Relaxed structures: Pd7Ag

One point defect at a time was put into Pd7Ag: Ag-on-Pd antisite (next to 2 Ag and 10 Pd); He interstitial. The perfect cell has 32 atoms. Its lattice was held, and the atoms relaxed.

A neutral Ag-on-Pd antisite (next to 2 Ag and 10 Pd) in Pd7Ag (Fm-3m), 32-atom cell, relaxed in r2SCAN (VASP):
{"group": "Cmmm", "cell": {"a": 11.131, "b": 11.131, "c": 7.871}, "sites": [["Ag", "2b", 0, 0.5, 0], ["Ag", "4g", 0.25, 0, 0], ["Ag", "4j", 0, 0.2496, 0.5], ["Pd", "2a", 0, 0, 0], ["Pd", "2c", 0, 0.5, 0.5], ["Pd", "2d", 0, 0, 0.5], ["Pd", "4e", 0.25, 0.25, 0], ["Pd", "4f", 0.25, 0.25, 0.5], ["Pd", "4h", 0.2499, 0, 0.5], ["Pd", "4i", 0, 0.2493, 0], ["Pd", "16r", 0.1251, 0.1251, 0.2499], ["Pd", "16r", 0.1255, 0.3746, 0.2518]]}

A neutral Ag-on-Pd antisite (next to 2 Ag and 10 Pd) in Pd7Ag (Fm-3m), 32-atom cell, relaxed in PBEsol (VASP):
{"group": "Cmmm", "cell": {"a": 11.014, "b": 11.014, "c": 7.788}, "sites": [["Ag", "2b", 0, 0.5, 0], ["Ag", "4g", 0.2499, 0.5, 0], ["Ag", "4j", 0, 0.2495, 0.5], ["Pd", "2a", 0, 0, 0], ["Pd", "2c", 0, 0.5, 0.5], ["Pd", "2d", 0, 0, 0.5], ["Pd", "4e", 0.25, 0.25, 0], ["Pd", "4f", 0.25, 0.25, 0.5], ["Pd", "4h", 0.2499, 0, 0.5], ["Pd", "4i", 0, 0.2492, 0], ["Pd", "16r", 0.125, 0.125, 0.2498], ["Pd", "16r", 0.1255, 0.3745, 0.2518]]}

A neutral He interstitial in Pd7Ag (Fm-3m), 32-atom cell, relaxed in r2SCAN (VASP):
{"group": "P4mm", "cell": {"a": 7.871, "c": 7.871}, "sites": [["Ag", "1a", 0, 0, 0.5102], ["Ag", "1b", 0.5, 0.5, 0.5202], ["Ag", "2c", 0, 0.5, 0.0049], ["He", "1b", 0.5, 0.5, 0.2366], ["Pd", "1a", 0, 0, 0.0073], ["Pd", "1b", 0.5, 0.5, 0.9785], ["Pd", "2c", 0, 0.5, 0.5133], ["Pd", "4d", 0.2489, 0.2489, 0.5084], ["Pd", "4d", 0.2516, 0.2516, 0.0091], ["Pd", "4e", 0, 0.2456, 0.2577], ["Pd", "4e", 0, 0.2479, 0.7599], ["Pd", "4f", 0.231, 0.5, 0.2628], ["Pd", "4f", 0.2443, 0.5, 0.7549]]}

A neutral He interstitial in Pd7Ag (Fm-3m), 32-atom cell, relaxed in PBEsol (VASP):
{"group": "P4mm", "cell": {"a": 7.788, "c": 7.788}, "sites": [["Ag", "1a", 0, 0, 0.5099], ["Ag", "1b", 0.5, 0.5, 0.5205], ["Ag", "2c", 0, 0.5, 0.0049], ["He", "1b", 0.5, 0.5, 0.2394], ["Pd", "1a", 0, 0, 0.0072], ["Pd", "1b", 0.5, 0.5, 0.9812], ["Pd", "2c", 0, 0.5, 0.5128], ["Pd", "4d", 0.2491, 0.2491, 0.5082], ["Pd", "4d", 0.2513, 0.2513, 0.0089], ["Pd", "4e", 0, 0.2459, 0.2577], ["Pd", "4e", 0, 0.2481, 0.7594], ["Pd", "4f", 0.2323, 0.5, 0.2618], ["Pd", "4f", 0.2448, 0.5, 0.7555]]}
